Relaxed structures: CuSn4

Films of CuSn4 with (110) faces were cut to different thicknesses. Each has the bulk's composition, and bare surfaces. The in-plane lattice was held at the bulk's, and all atoms relaxed.

The (110) surface of CuSn4 (Ccce), 5.6 Å film, relaxed in PBE (GPAW):
10
Lattice="6.3851 0 0 0 6.813 0 0 0 18.0427" pbc="T T F"
Sn 4.682 1.393 6.735
Sn 1.868 4.807 7.618
Sn 1.673 1.242 7.67
Cu 6.162 3.169 8.183
Sn 5.284 5.716 8.281
Sn 4.293 1.964 9.762
Cu 3.416 4.511 9.86
Sn 1.324 2.873 10.424
Sn 1.52 6.438 10.372
Sn 4.896 6.287 11.308
